Relaxed structures: AuAgIn4

In AuAgIn4, a fraction x of the In atoms was replaced by Sn. Every composition used one cell of 12 atoms with 8 of these sites, and the atoms and the lattice relaxed.

AuAgIn4 (P4/mmm), relaxed in HISS (our DFT code):
{"group": "P4/mmm", "cell": {"a": 4.627, "c": 6.634}, "sites": [["Ag", "1a", 0, 0, 0], ["Au", "1d", 0.5, 0.5, 0.5], ["In", "4i", 0, 0.5, 0.2522]]}

AuAgIn4 (P4/mmm), relaxed in WC (SIESTA):
{"group": "P4/mmm", "cell": {"a": 4.645, "c": 6.64}, "sites": [["Ag", "1a", 0, 0, 0], ["Au", "1d", 0.5, 0.5, 0.5], ["In", "4i", 0, 0.5, 0.2506]]}

AuAgIn3Sn (Pmm2), relaxed in PBEsol (our DFT code):
{"group": "Pmm2", "cell": {"a": 4.66, "b": 4.67, "c": 6.579}, "sites": [["Ag", "1c", 0.5, 0, 0.9989], ["Au", "1b", 0, 0.5, 0.501], ["In", "1a", 0, 0, 0.2504], ["In", "1a", 0, 0, 0.7497], ["In", "1d", 0.5, 0.5, 0.7498], ["Sn", "1d", 0.5, 0.5, 0.2502]]}

AuAgIn3Sn (Pmm2), relaxed in HISS (our DFT code):
{"group": "Pmm2", "cell": {"a": 4.67, "b": 4.709, "c": 6.624}, "sites": [["Ag", "1a", 0, 0, 0.9992], ["Au", "1d", 0.5, 0.5, 0.5006], ["In", "1b", 0, 0.5, 0.7483], ["In", "1c", 0.5, 0, 0.2529], ["In", "1c", 0.5, 0, 0.7475], ["Sn", "1b", 0, 0.5, 0.2515]]}

AuAgIn3Sn (Pmm2), relaxed in HSE06 (our DFT code):
{"group": "Pmm2", "cell": {"a": 4.69, "b": 4.724, "c": 6.668}, "sites": [["Ag", "1a", 0, 0, 0.9992], ["Au", "1d", 0.5, 0.5, 0.5006], ["In", "1b", 0, 0.5, 0.7485], ["In", "1c", 0.5, 0, 0.2524], ["In", "1c", 0.5, 0, 0.7478], ["Sn", "1b", 0, 0.5, 0.2515]]}

Au2Ag2In3Sn5 (Fmm2), relaxed in PBEsol (our DFT code):
{"group": "Fmm2", "cell": {"a": 9.338, "b": 9.365, "c": 13.296}, "sites": [["Ag", "8c", 0, 0.2494, 0.2497], ["Au", "8d", 0.2498, 0, 0.5004], ["In", "4a", 0, 0, 0.8749], ["In", "8b", 0.25, 0.25, 0.1244], ["Sn", "4a", 0, 0, 0.1234], ["Sn", "4a", 0, 0, 0.3756], ["Sn", "4a", 0, 0, 0.6268], ["Sn", "8b", 0.25, 0.25, 0.3751]]}

Au2Ag2In3Sn5 (Fmm2), relaxed in r2SCAN+SOC (our DFT code):
{"group": "Fmm2", "cell": {"a": 9.377, "b": 9.394, "c": 13.413}, "sites": [["Ag", "8c", 0, 0.2495, 0.2496], ["Au", "8d", 0.25, 0, 0.5005], ["In", "4a", 0, 0, 0.8754], ["In", "8b", 0.25, 0.25, 0.1239], ["Sn", "4a", 0, 0, 0.1228], ["Sn", "4a", 0, 0, 0.3766], ["Sn", "4a", 0, 0, 0.6265], ["Sn", "8b", 0.25, 0.25, 0.3754]]}

Au2Ag2In3Sn5 (Fmm2), relaxed in HISS (our DFT code):
{"group": "Fmm2", "cell": {"a": 9.373, "b": 9.391, "c": 13.391}, "sites": [["Ag", "8c", 0, 0.2493, 0.2497], ["Au", "8d", 0.2498, 0, 0.5003], ["In", "4a", 0, 0, 0.8757], ["In", "8b", 0.25, 0.25, 0.1236], ["Sn", "4a", 0, 0, 0.123], ["Sn", "4a", 0, 0, 0.3767], ["Sn", "4a", 0, 0, 0.6264], ["Sn", "8b", 0.25, 0.25, 0.3754]]}

Au2Ag2In3Sn5 (Fmm2), relaxed in HSE06 (our DFT code):
{"group": "Fmm2", "cell": {"a": 9.414, "b": 9.438, "c": 13.434}, "sites": [["Ag", "8c", 0, 0.2493, 0.2498], ["Au", "8d", 0.2497, 0, 0.5003], ["In", "4a", 0, 0, 0.8756], ["In", "8b", 0.25, 0.25, 0.1237], ["Sn", "4a", 0, 0, 0.1232], ["Sn", "4a", 0, 0, 0.3764], ["Sn", "4a", 0, 0, 0.6263], ["Sn", "8b", 0.25, 0.25, 0.3755]]}

Au2Ag2In3Sn5 (Fmm2), relaxed in WC (SIESTA):
{"group": "Fmm2", "cell": {"a": 9.374, "b": 9.436, "c": 13.387}, "sites": [["Ag", "8c", 0, 0.2497, 0.2496], ["Au", "8d", 0.2499, 0, 0.5005], ["In", "4a", 0, 0, 0.875], ["In", "8b", 0.25, 0.25, 0.1239], ["Sn", "4a", 0, 0, 0.124], ["Sn", "4a", 0, 0, 0.3752], ["Sn", "4a", 0, 0, 0.6272], ["Sn", "8b", 0.25, 0.25, 0.3754]]}

AuAgInSn3 (Pmm2), relaxed in r2SCAN (our DFT code):
{"group": "Pmm2", "cell": {"a": 4.716, "b": 4.72, "c": 6.722}, "sites": [["Ag", "1a", 0, 0, 0.9985], ["Au", "1d", 0.5, 0.5, 0.5017], ["In", "1b", 0, 0.5, 0.7491], ["Sn", "1b", 0, 0.5, 0.2495], ["Sn", "1c", 0.5, 0, 0.2526], ["Sn", "1c", 0.5, 0, 0.7487]]}

AuAgInSn3 (Pmm2), relaxed in PBEsol (our DFT code):
{"group": "Pmm2", "cell": {"a": 4.687, "b": 4.699, "c": 6.654}, "sites": [["Ag", "1a", 0, 0, 0.9991], ["Au", "1d", 0.5, 0.5, 0.5011], ["In", "1b", 0, 0.5, 0.7499], ["Sn", "1b", 0, 0.5, 0.2487], ["Sn", "1c", 0.5, 0, 0.2519], ["Sn", "1c", 0.5, 0, 0.7493]]}

AuAgInSn3 (Pmm2), relaxed in HISS (our DFT code):
{"group": "Pmm2", "cell": {"a": 4.688, "b": 4.7, "c": 6.748}, "sites": [["Ag", "1c", 0.5, 0, 0.001], ["Au", "1b", 0, 0.5, 0.4989], ["In", "1a", 0, 0, 0.2528], ["Sn", "1a", 0, 0, 0.7498], ["Sn", "1d", 0.5, 0.5, 0.2514], ["Sn", "1d", 0.5, 0.5, 0.7462]]}

AuAgInSn3 (Pmm2), relaxed in HSE06 (our DFT code):
{"group": "Pmm2", "cell": {"a": 4.708, "b": 4.725, "c": 6.76}, "sites": [["Ag", "1a", 0, 0, 0.0008], ["Au", "1d", 0.5, 0.5, 0.4991], ["In", "1c", 0.5, 0, 0.2527], ["Sn", "1b", 0, 0.5, 0.2509], ["Sn", "1b", 0, 0.5, 0.7472], ["Sn", "1c", 0.5, 0, 0.7493]]}

AuAgSn4 (P4/mmm), relaxed in HISS (our DFT code):
{"group": "P4/mmm", "cell": {"a": 4.734, "c": 6.775}, "sites": [["Ag", "1a", 0, 0, 0], ["Au", "1d", 0.5, 0.5, 0.5], ["Sn", "4i", 0, 0.5, 0.2534]]}

AuAgSn4 (P4/mmm), relaxed in WC (SIESTA):
{"group": "P4/mmm", "cell": {"a": 4.747, "c": 6.741}, "sites": [["Ag", "1a", 0, 0, 0], ["Au", "1d", 0.5, 0.5, 0.5], ["Sn", "4i", 0, 0.5, 0.2508]]}
